Relaxed structures: VSi2

The crystal structure of VSi2 was changed from P6422 to MoSi2 type, fluorite or AlB2 type. The composition was held, and the atoms and the lattice relaxed within each structure's symmetry.

VSi2 (P6422), relaxed in LDA (GPAW):
{"group": "P6_422", "cell": {"a": 4.502, "c": 6.286}, "sites": [["Si", "6i", 0.1634, 0.3268, 0], ["V", "3c", 0, 0.5, "1/3"]]}

VSi2 (I4/mmm), relaxed in r2SCAN (VASP):
{"group": "I4/mmm", "cell": {"a": 3.12, "c": 7.745}, "sites": [["Si", "4e", 0, 0, 0.3354], ["V", "2a", 0, 0, 0]]}

VSi2 (I4/mmm), relaxed in LDA (GPAW):
{"group": "I4/mmm", "cell": {"a": 3.096, "c": 7.714}, "sites": [["Si", "4e", 0, 0, 0.3359], ["V", "2a", 0, 0, 0]]}

VSi2 (Fm-3m), spin-polarized, unstable to distortion according to a learned potential, relaxed in r2SCAN (VASP):
{"group": "Fm-3m", "cell": {"a": 5.768}, "sites": [["Si", "8c", 0.25, 0.25, 0.25], ["V", "4a", 0, 0, 0]]}

VSi2 (Fm-3m), spin-polarized, unstable to distortion according to a learned potential, relaxed in PBEsol (VASP):
{"group": "Fm-3m", "cell": {"a": 5.695}, "sites": [["Si", "8c", 0.25, 0.25, 0.25], ["V", "4a", 0, 0, 0]]}

VSi2 (Fm-3m), spin-polarized, unstable to distortion according to a learned potential, relaxed in LDA (GPAW) (doubtful):
{"group": "Fm-3m", "cell": {"a": 5.636}, "sites": [["Si", "8c", 0.25, 0.25, 0.25], ["V", "4a", 0, 0, 0]]}
